Relaxed structures: Sn4S3Se2Te3

In Sn4S3Se2Te3, one Sn atom in 8 (next to 3 S, 2 Se and 1 Te) was replaced by Fe, Ga or Sb. All runs used one cell of 24 atoms, in which the atoms and the lattice relaxed.

Sn4S3Se2Te3 (Cm), relaxed in r2SCAN:
{"group": "Cm", "cell": {"a": 13.246, "b": 8.099, "c": 7.635, "beta": 123.7}, "sites": [["S", "2a", 0.3837, 0, 0.1488], ["S", "4b", 0.1311, 0.2788, 0.1285], ["Se", "4b", 0.1185, 0.2617, 0.6153], ["Sn", "2a", 0.1222, 0.5, 0.8728], ["Sn", "2a", 0.123, 0.5, 0.3699], ["Sn", "4b", 0.3712, 0.2428, 0.3657], ["Te", "2a", 0.3553, 0, 0.6283], ["Te", "2a", 0.3867, 0.5, 0.6515], ["Te", "2a", 0.3874, 0.5, 0.1099]]}

Sn4S3Se2Te3 (Cm), relaxed in PBEsol:
{"group": "Cm", "cell": {"a": 13.035, "b": 8.062, "c": 7.386, "beta": 122.96}, "sites": [["S", "2a", 0.3837, 0, 0.1387], ["S", "4b", 0.1286, 0.2757, 0.127], ["Se", "4b", 0.1205, 0.2553, 0.6164], ["Sn", "2a", 0.1204, 0.5, 0.8695], ["Sn", "2a", 0.1248, 0.5, 0.3728], ["Sn", "4b", 0.37, 0.2381, 0.3637], ["Te", "2a", 0.352, 0, 0.6368], ["Te", "2a", 0.389, 0.5, 0.0967], ["Te", "2a", 0.3918, 0.5, 0.6714]]}

Fe substituting for Sn (next to 3 S, 2 Se and 1 Te) in Sn4S3Se2Te3 (Cm), 1 in 8, spin-polarized, relaxed in r2SCAN:
24
Lattice="6.7221 -4.1052 0.0836 6.7221 4.1052 0.0836 -2.0804 4.1052 11.9957" pbc="T T T"
Fe 4.542 0 0.812
Te 6.76 4.105 1.977
Se 3.553 1.778 2.141
S 6.481 0 2.196
Se 10.275 2.327 2.224
Sn 5.719 -1.923 3.754
Sn 2.321 0 3.76
Sn 5.719 1.923 3.754
S 1.132 1.804 5.189
S 7.854 2.301 5.272
Te 4.334 4.105 5.268
Te 4.628 0 5.625
Sn 6.803 4.105 6.84
Te 2.361 4.105 8.003
Se 5.769 2.16 8.412
S 8.943 4.105 8.402
Se 5.769 6.05 8.412
Sn 1.339 1.951 9.826
Sn 8.061 2.155 9.909
Sn 4.614 4.105 9.928
S 3.366 2.45 11.423
S 3.366 5.76 11.423
Te 0.175 4.105 11.511
Te 6.959 4.105 11.723

Fe substituting for Sn (next to 3 S, 2 Se and 1 Te) in Sn4S3Se2Te3 (Cm), 1 in 8, spin-polarized, relaxed in PBEsol:
24
Lattice="6.5911 -4.0756 0.0911 6.5911 4.0756 0.0911 -2.0245 4.0756 11.8351" pbc="T T T"
Fe 4.448 0 0.813
Te 6.641 4.076 1.849
S 6.342 0 2.102
Se 3.497 1.757 2.087
Se 10.088 2.318 2.178
Sn 5.64 -1.896 3.723
Sn 2.302 0 3.737
Sn 5.64 1.896 3.723
S 1.147 1.814 5.147
S 7.738 2.262 5.238
Te 4.192 4.076 5.193
Te 4.574 0 5.641
Sn 6.649 4.076 6.756
Te 2.317 4.076 7.83
Se 5.631 2.106 8.297
S 8.81 4.076 8.266
Se 5.631 6.045 8.297
Sn 1.326 1.914 9.691
Sn 7.918 2.162 9.782
Sn 4.533 4.076 9.796
S 3.299 2.455 11.323
S 3.299 5.696 11.323
Te 0.184 4.076 11.408
Te 6.837 4.076 11.66

Ga substituting for Sn (next to 3 S, 2 Se and 1 Te) in Sn4S3Se2Te3 (Cm), 1 in 8, relaxed in r2SCAN:
24
Lattice="6.7605 -4.1014 0.1084 6.7605 4.1014 0.1084 -2.047 4.1014 12.0057" pbc="T T T"
Ga 4.843 0 0.936
Te 6.92 4.101 1.945
Se 3.599 1.854 2.192
Se 10.36 2.247 2.301
S 6.771 0 2.4
Sn 2.39 0 3.726
Sn 5.774 -1.929 3.824
Sn 5.774 1.929 3.824
S 1.187 1.794 5.185
S 7.948 2.307 5.293
Te 4.437 4.101 5.295
Te 4.64 0 5.643
Sn 6.924 4.101 6.883
Te 2.317 4.101 8.086
Se 5.829 2.166 8.395
Se 5.829 6.036 8.395
S 9.001 4.101 8.52
Sn 1.313 1.969 9.909
Sn 4.641 4.101 9.882
Sn 8.073 2.133 10.018
Te -0.317 4.101 11.297
S 3.463 2.368 11.367
S 3.463 5.835 11.367
Te 6.941 4.101 11.774

Ga substituting for Sn (next to 3 S, 2 Se and 1 Te) in Sn4S3Se2Te3 (Cm), 1 in 8, relaxed in PBEsol:
24
Lattice="6.672 -4.051 0.0763 6.672 4.051 0.0763 -2.0739 4.051 11.7987" pbc="T T T"
Ga 4.792 0 0.896
Te 6.758 4.051 1.839
Se 3.502 1.859 2.074
Se 10.174 2.192 2.151
S 6.709 0 2.331
Sn 2.323 0 3.629
Sn 5.671 -1.903 3.748
Sn 5.671 1.903 3.748
S 1.169 1.803 5.112
S 7.841 2.248 5.189
Te 4.278 4.051 5.205
Te 4.532 0 5.584
Sn 6.813 4.051 6.733
Te 2.268 4.051 7.865
Se 5.712 2.075 8.194
Se 5.712 6.027 8.194
S 8.896 4.051 8.321
Sn 1.283 1.944 9.737
Sn 4.568 4.051 9.668
Sn 7.955 2.107 9.814
Te -0.449 4.051 11.076
S 3.418 2.311 11.177
S 3.418 5.791 11.177
Te 6.811 4.051 11.599

Sb substituting for Sn (next to 3 S, 2 Se and 1 Te) in Sn4S3Se2Te3 (Cm), 1 in 8, relaxed in r2SCAN:
24
Lattice="6.7714 -4.0322 -0.0226 6.7714 4.0322 -0.0226 -2.2965 4.0322 12.5035" pbc="T T T"
Sb 4.508 0 0.764
Te 6.768 4.032 2.091
Se 10.184 2.092 2.348
S 6.637 0 2.387
Se 3.412 1.941 2.37
Sn 5.694 -1.979 3.88
Sn 2.254 0 3.948
Sn 5.694 1.979 3.88
S 1.072 1.793 5.419
S 7.843 2.239 5.397
Te 4.316 4.032 5.436
Te 4.599 0 5.699
Sn 6.772 4.032 7.005
Te 2.241 4.032 8.352
Se 5.676 2.104 8.595
S 8.86 4.032 8.608
Se 5.676 5.96 8.595
Sn 1.17 1.968 10.125
Sn 7.941 2.064 10.102
Sn 4.521 4.032 10.161
S 3.338 2.221 11.637
S 3.338 5.843 11.637
Te -0.249 4.032 11.676
Te 6.851 4.032 11.937

Sb substituting for Sn (next to 3 S, 2 Se and 1 Te) in Sn4S3Se2Te3 (Cm), 1 in 8, relaxed in PBEsol:
24
Lattice="6.6633 -4.0196 0.0923 6.6633 4.0196 0.0923 -2.0491 4.0196 12.0895" pbc="T T T"
Sb 4.427 0 0.797
Te 6.735 4.02 2.033
S 6.621 0 2.361
Se 3.374 2.001 2.353
Se 10.037 2.018 2.446
Sn 2.31 0 3.849
Sn 5.674 -1.918 3.857
Sn 5.674 1.918 3.857
S 1.159 1.808 5.286
S 7.822 2.211 5.378
Te 4.216 4.02 5.431
Te 4.582 0 5.714
Sn 6.767 4.02 6.902
Te 2.412 4.02 8.027
Se 5.736 2.046 8.42
S 8.919 4.02 8.436
Se 5.736 5.993 8.42
Sn 1.349 1.912 9.857
Sn 8.012 2.108 9.949
Sn 4.649 4.02 9.936
S 3.514 2.167 11.348
S 3.514 5.872 11.348
Te -0.192 4.02 11.382
Te 6.91 4.02 11.805
